Relaxed structures: CoNi2Al3

One point defect at a time was put into CoNi2Al3: Al vacancy (next to 2 Co and 6 Ni); Ni vacancy. The perfect cell has 24 atoms. Its lattice was held, and the atoms relaxed.

A neutral Al vacancy (next to 2 Co and 6 Ni) in CoNi2Al3 (Cmmm), 24-atom cell, spin-polarized, relaxed in PBE (VASP):
23
Lattice="4.0846 0 5.7242 -4.0846 0 5.7242 2.0423 -6.1346 2.8621" pbc="T T T"
Al 0.033 -0.012 1.421
Ni 0.021 -2.063 2.834
Ni 2.037 -4.055 2.857
Co 2.038 -0.001 2.878
Al 0 -4.102 4.293
Al 2.041 -2.017 4.283
Al 0 -0.014 4.293
Ni 2.037 -4.077 5.724
Co -2.038 -0.001 5.708
Ni -0.021 -2.063 5.752
Al 4.102 -4.115 7.145
Al -0.017 -4.115 7.166
Al 2.042 -2.02 7.155
Al -0.033 -0.012 7.166
Co 4.083 -6.131 8.6
Ni 2.048 -4.077 8.586
Ni -0.017 -2.064 8.573
Al 0 -4.117 10.017
Al 2.044 -2.017 10.027
Al 0 -0.004 10.017
Co 4.086 -6.131 11.435
Ni 2.047 -4.055 11.454
Ni 0.017 -2.064 11.462

A neutral Ni vacancy in CoNi2Al3 (Cmmm), 24-atom cell, spin-polarized, relaxed in PBE (VASP):
23
Lattice="4.0846 0 5.7242 -4.0846 0 5.7242 2.0423 -6.1346 2.8621" pbc="T T T"
Ni 2.021 -4.111 2.845
Ni 0 -2.063 2.862
Al 2.107 -2.019 4.24
Al 2.044 -6.131 4.293
Al 0 -4.123 4.288
Co 0.025 -6.1 5.731
Co 4.06 -6.1 5.717
Ni 2.042 -4.055 5.724
Ni 0.016 -2.059 5.656
Co 2.042 -0.023 5.724
Ni 4.069 -2.059 5.792
Al 2.04 -6.131 7.156
Al -0.001 -4.066 7.184
Al 4.084 -4.123 7.16
Al -1.983 -2.016 7.184
Al 1.978 -2.019 7.208
Al -0.002 -0.049 7.195
Co 0 -6.131 8.586
Ni 2.064 -4.111 8.603
Al 0.001 -4.066 9.989
Al 1.983 -2.016 9.989
Al 0.002 -0.049 9.978
Ni 2.042 -4.07 11.448
